Relaxed structures: TaIrSi

In TaIrSi, one Ir atom in 8 was replaced by Ni, Ru or Au. All runs used one cell of 24 atoms, in which the atoms and the lattice relaxed.

Ni substituting for Ir in TaIrSi (Pnma), 1 in 8, relaxed in PBEsol:
24
Lattice="-6.3459 3.7564 0.0044 6.3459 3.7564 -0.0044 0.005 3.7564 -7.2417" pbc="T T T"
Ir 0.916 6.557 -6.786
Ir 0.916 10.347 -6.786
Si -1.459 6.53 -6.364
Si 4.887 6.617 -6.368
Ta -3.32 8.452 -5.989
Ta 3.046 8.452 -6.009
Ta -0.152 4.696 -4.855
Ta -0.18 8.452 -4.853
Si -4.654 6.566 -4.521
Si 1.692 6.582 -4.526
Ir -2.247 6.583 -4.095
Ir 4.099 6.564 -4.099
Ir -4.085 4.696 -3.155
Ir 2.24 4.696 -3.163
Si -1.687 4.696 -2.722
Si 4.659 4.696 -2.657
Ta 0.153 2.799 -2.361
Ta 0.153 6.592 -2.361
Ta -3.007 2.811 -1.258
Ta 3.339 2.823 -1.263
Si -4.884 4.696 -0.904
Si 1.479 4.696 -0.9
Ir -0.928 4.696 -0.463
Ni -0.914 0.939 -0.445

Ru substituting for Ir in TaIrSi (Pnma), 1 in 8, relaxed in PBEsol:
24
Lattice="-6.3585 3.7838 -0.0052 6.3585 3.7838 0.0052 -0.006 3.7838 -7.2448" pbc="T T T"
Ir 0.93 6.625 -6.78
Ir 0.93 10.402 -6.78
Si -1.474 6.609 -6.359
Si 4.884 6.635 -6.353
Ta -3.331 8.514 -6.001
Ta 3.028 8.514 -5.989
Ta -0.16 4.73 -4.888
Ta -0.162 8.514 -4.875
Si -4.662 6.62 -4.524
Si 1.697 6.623 -4.519
Ir -2.255 6.625 -4.09
Ir 4.103 6.618 -4.084
Ir -4.106 4.73 -3.164
Ir 2.243 4.73 -3.163
Si -1.701 4.73 -2.728
Si 4.644 4.73 -2.694
Ta 0.14 2.811 -2.361
Ta 0.14 6.649 -2.361
Ta -3.026 2.84 -1.253
Ta 3.333 2.836 -1.248
Si -4.897 4.73 -0.899
Si 1.473 4.73 -0.905
Ru -0.919 0.946 -0.452
Ir -0.925 4.73 -0.466

Au substituting for Ir in TaIrSi (Pnma), 1 in 8, relaxed in PBEsol:
24
Lattice="-6.3833 3.775 0.0165 6.3833 3.775 -0.0165 0.0188 3.775 -7.3011" pbc="T T T"
Ir 0.95 6.604 -6.838
Ir 0.95 10.384 -6.838
Si 4.909 6.56 -6.361
Si -1.474 6.652 -6.344
Ta 3.048 8.494 -6.052
Ta -3.351 8.494 -6.024
Ta -0.154 4.719 -4.856
Ta -0.132 8.494 -4.889
Si -4.667 6.604 -4.556
Si 1.717 6.608 -4.572
Ir -2.263 6.591 -4.108
Ir 4.12 6.621 -4.125
Ir -4.104 4.719 -3.17
Ir 2.256 4.719 -3.184
Si 4.661 4.719 -2.826
Si -1.687 4.719 -2.724
Ta 0.183 2.835 -2.422
Ta 0.183 6.602 -2.422
Ta 3.349 2.812 -1.271
Ta -3.035 2.851 -1.254
Si -4.841 4.719 -0.905
Si 1.5 4.719 -0.913
Au -0.976 0.944 -0.485
Ir -0.915 4.719 -0.476
